NaLi3Cl2I2 (C2)

This crystal was built from Li2ClI (I-42d) by replacing 25% of the Li by Na in an ordered pattern.

How was it computed?
Structure relaxed by r2SCAN in our DFT code. Also run on that structure: the hybrid HSE06 (VASP). Relaxed separately: PBEsol (our DFT code).

Computing times, on virtual CPUs of a shared AMD EPYC server
Method | k-points | One run
r2SCAN (our DFT code) | 6×6×6 | 1.8 min on 1 CPU
PBEsol (our DFT code) | 6×6×6 | 59 s on 1 CPU
r2SCAN+D3(BJ) (our DFT code) | 6×6×6 | 2.2 min on 1 CPU
HSE06 (VASP) | 4×4×4 | not given
HSE06+BSE (VASP) | 5×5×5 | not given
One run is the wall time to compute the 8-atom cell from scratch, at fixed geometry with those k-points, plus any analysis of its bands, orbitals and charges, which differs between methods. The time of a method with +BSE in its name includes its semilocal bands and screening, but not the run whose gap it borrows.

Spin-orbit coupling is left out of the properties listed below, though the crystal holds I. The formation energy's elemental references include the I2 molecule.

Where are the atoms?
data_NaLi3Cl2I2
_symmetry_space_group_name_H-M 'C2'
_symmetry_Int_Tables_number 5
_cell_length_a 13.266
_cell_length_b 5.929
_cell_length_c 6.28
_cell_angle_alpha 90
_cell_angle_beta 114.31
_cell_angle_gamma 90
loop_
_atom_site_label
_atom_site_fract_x
_atom_site_fract_y
_atom_site_fract_z
Na1 0 0.7886 0.5
Li1 0.2491 0.8762 0.201
Li2 0 0.4215 0
Cl1 0.3634 0.1152 0.0865
I1 0.1272 0.1536 0.3714

Na has 2 Cl at 2.68 and 2 I at 3.05 Å; Li has 2 Cl at 2.38 to 2.39 and 2 I at 2.75 to 2.83 Å.

What does the calculation predict?
Property | r2SCAN | HSE06 | PBEsol
Band gap (eV) | 4.73 | 5.15 | 4.04
Formation energy (eV/atom) | −1.764 | n/a | −1.589
Volume per atom (Å³) | 28.13 | n/a | 27.54
Mean static permittivity | 5.0 | n/a | 5.2
Bulk modulus (GPa) | n/a | n/a | 18
Harmonic-mean electron mass (m_e) | 0.406 | n/a | 0.389

In r2SCAN the gap is nearly direct; the valence edge is mainly I p; the conduction edge is mainly Li s and Na s. Excitons were added by the Bethe-Salpeter equation (HSE06+BSE, in VASP), on PBEsol bands moved rigidly to the gap of HSE06. In tests, such excitons' binding energies lay up to 35% above those of published calculations. The ions are held still. In a polar crystal their screening weakens the real binding, at times severalfold if it is well under 1 eV. The equation's k-mesh and limited bands can put its refractive index 5% off, or 10% near the absorption edge. HSE06's gap is often 1 to 3 eV too narrow in a wide-gap crystal, and about 1 eV in a thin film, which puts the excitons too low by as much, and an index up to 15% too high. In HSE06+BSE, the lowest direct exciton's binding energy is 0.73 eV, the lowest bright exciton's energy is 4.45 eV and the mean refractive index at 589 nm is 1.89. The binding energy counts from the smallest direct gap, and that exciton is bright.

What is known of its stability?
At 0 K, r2SCAN finds no imaginary vibration at the zone centre.